Crystal record: MgCu2Ga (P4/mmm)

This crystal was modelled from MgPd2Ga (P4/mmm) by replacing Pd by Cu.

Structure relaxed by r2SCAN in our DFT code. Also run on that structure: RPA@r2SCAN (VASP). Relaxed separately: the hybrid HSE06 (our DFT code) and PBEsol (VASP).

Computing times, on virtual CPUs of a shared AMD EPYC server
Method | k-points | One run
r2SCAN (our DFT code) | 8×8×10 | 26 s on 1 CPU
r2SCAN (VASP) | 8×8×10 | not given
PBEsol (VASP) | 8×8×10 | not given
SCAN (VASP) | 8×8×10 | not given
HSE06 (our DFT code) | 7×7×8 | 30 s on 2 CPUs
RPA@r2SCAN (VASP) | n/a | not given
One run is the wall time to compute the 4-atom cell from scratch, at fixed geometry with those k-points, plus any analysis of its bands, orbitals and charges, which differs between methods. The RPA's time for a cell covers about twenty starts of its program, on the primitive cell and several k-meshes, which count as one run.

The RPA's numerical error is about 5 meV per atom in a crystal with a clear gap and 15 in one without, or at times three times that, so it doesn't resolve smaller differences. The Fermi velocity is from interpolated bands, which at times puts it 10 to 20% too low. HSE06 tends to make a metal's bands too wide and its moments too large, so a GGA is often nearer to measurement. The density of states is a broadened average over interpolated bands, and can be 20% or more from the value at the Fermi level itself.

The crystal is tetragonal (P4/mmm). Its primitive cell in POSCAR format:
MgCu2Ga
1.0
4.1357 0 0
0 4.1357 0
0 0 3.253
Mg Ga Cu
1 1 2
Direct
0 0 0
0.5 0.5 0
0 0.5 0.5
0.5 0 0.5

Property | r2SCAN | HSE06 | PBEsol | RPA@r2SCAN
Formation energy (eV/atom) | −0.090 | −0.133 | −0.108 | −0.111
Volume per atom (Å³) | 13.91 | 14.38 | 13.87 | n/a
Bulk modulus (GPa) | n/a | 85 | 98 | n/a
Density of states at E_F (states/eV per atom) | 0.24 | 0.23 | 0.27 | n/a
Shear modulus (GPa) | n/a | 38 | 37 | n/a
Debye temperature from elasticity (K) | n/a | 336 | 330 | n/a
Highest phonon at Γ (cm⁻¹) | 303 | 287 | 302 | n/a
Mean Fermi velocity (10⁵ m/s) | 11.3 | 11.8 | 10.7 | n/a

It has no band gap in r2SCAN. It has none in HSE06 either. The hybrid HISS in our DFT code has no result, as it relaxes the crystal to another structure.

At 0 K, r2SCAN finds no imaginary vibration at the zone centre.